Crystal record: Ge4S4SeTe3 (R3m)

Ge4S4SeTe3 was derived from Sn4S4SeTe3 (R3m; itself made from SnS2 by substitution) by replacing Sn by Ge.

Method
The geometry is from PBEsol (VASP, 500 eV cutoff) under symmetry constraints. Values from the machine-learned potential PET-MAD-S 1.6 follow a separate relaxation.

Computing times, on virtual CPUs of a shared server
Method | k-points | One run
PBEsol (VASP) | 5×5×5 | 2.8 min on 2 CPUs
PET-MAD-S 1.6 | n/a | under 1 s on 1 CPU
One run is the wall time to compute the 12-atom cell from scratch, at fixed geometry with those k-points, plus any analysis of its bands, orbitals and charges, which differs between methods.

The density of states is a broadened average over interpolated bands, and can be 20% or more from the value at the Fermi level itself. The formation energy's elemental references include the S8 molecule.

Structure
The crystal is trigonal (R3m). Its primitive cell in fractional coordinates:
a, b, c = 7.548, 7.548, 7.548 Å; α, β, γ = 56.47°, 56.47°, 56.47°
S 0.8602 0.3771 0.3771
S 0.3897 0.3897 0.3897
S 0.3771 0.8602 0.3771
S 0.3771 0.3771 0.8602
Se 0.8742 0.8742 0.8742
Ge 0.1485 0.6239 0.6239
Ge 0.6092 0.6092 0.6092
Ge 0.6239 0.1485 0.6239
Ge 0.6239 0.6239 0.1485
Te 0.3248 0.8957 0.8957
Te 0.8957 0.3248 0.8957
Te 0.8957 0.8957 0.3248

Stability
At 0 K, PET-MAD-S 1.6 finds no imaginary vibration at the zone centre.

Properties
Formation energy (eV/atom): PBEsol gives −0.134, PET-MAD-S 1.6 gives −0.104
Volume per atom (Å³): PBEsol gives 23.27, PET-MAD-S 1.6 gives 24.22
Bulk modulus (GPa): PET-MAD-S 1.6 gives 34
Density of states within 0.4 eV of E_F (states/eV per atom): PBEsol gives 0.32

It has no band gap in PBEsol.